Cubic Ba4C3F from first principles

Ba4C3F was derived from Ba4O3F (Pm-3m) by replacing O by C.

Method
We optimised the atoms and lattice with plane-wave r2SCAN in our DFT code, keeping the symmetry. We then ran the hybrid HSE06 (our DFT code) on the result. For comparison we relaxed it with PBEsol (our DFT code) and the machine-learned potential SevenNet-0.

Computing times, on virtual CPUs of a shared AMD EPYC server
Method | k-points | One run
r2SCAN (our DFT code) | 7×7×7 | 23 s on 1 CPU
r2SCAN (VASP) | 7×7×7 | not given
PBEsol (our DFT code) | 7×7×7 | 20 s on 1 CPU
r2SCAN (our DFT code, second run) | 7×7×7 | 14 s on 1 CPU
r2SCAN-L (VASP) | 7×7×7 | not given
HSE06 (our DFT code) | 6×6×6 | 36 s on 4 CPUs
HISS (our DFT code) | 6×6×6 | 36 s on 4 CPUs
SevenNet-0 | n/a | under 1 s on 1 CPU
One run is the wall time to compute the 8-atom cell from scratch, at fixed geometry with those k-points, plus any analysis of its bands, orbitals and charges, which differs between methods.

The formation energy's elemental references include diamond-cubic C. HSE06 tends to make a metal's bands too wide and its moments too large, so a GGA is often nearer to measurement. The density of states is a broadened average over interpolated bands, and can be 20% or more from the value at the Fermi level itself.

Properties
Property | Method and value
Formation energy (eV/atom) | r2SCAN gives 0.119, PBEsol gives 0.244, SevenNet-0 gives 0.144
Volume per atom (Å³) | r2SCAN gives 24.34, PBEsol gives 23.14, SevenNet-0 gives 25.94
Density of states at E_F (states/eV per atom) | r2SCAN gives 1.42, HSE06 gives 1.22, PBEsol gives 1.39

It has no band gap in r2SCAN, and the states at the Fermi level are mainly C p. It has none in HSE06 or HISS either.

Stability
At 0 K, PBEsol finds it unstable against strain. In r2SCAN it is unstable against its elements.

Structure
The crystal is cubic (Pm-3m). Its primitive cell in extended XYZ format, in Å:
8
Lattice="5.7958 0 0 0 5.7958 0 0 0 5.7958" pbc="T T T"
C 2.898 0 0
C 0 2.898 0
C 0 0 2.898
F 2.898 2.898 2.898
Ba 0 0 0
Ba 0 2.898 2.898
Ba 2.898 0 2.898
Ba 2.898 2.898 0